Relaxed structures: NbWTe4

One point defect at a time was put into NbWTe4: Te-on-Nb antisite; W interstitial. The perfect cell has 24 atoms. Its lattice was held, and the atoms relaxed.

A neutral W interstitial in NbWTe4 (P-6m2), 24-atom cell, relaxed in rev-vdW-DF2 (VASP):
{"group": "Amm2", "cell": {"a": 13.888, "b": 7.202, "c": 12.474}, "sites": [["Nb", "2a", 0, 0, 0.0038], ["Nb", "2a", 0, 0, 0.4944], ["Nb", "4d", 0, 0.2415, 0.2596], ["Te", "4c", 0.1274, 0, 0.6691], ["Te", "4c", 0.1335, 0, 0.1712], ["Te", "4c", 0.3699, 0, 0.4836], ["Te", "4c", 0.3761, 0, 0.0246], ["Te", "8f", 0.1364, 0.248, 0.9221], ["Te", "8f", 0.355, 0.2355, 0.7556], ["W", "2b", 0.5, 0, 0.2237], ["W", "4e", 0.5, 0.1967, 0.6079], ["W", "4e", 0.5, 0.2179, 0.9009]]}
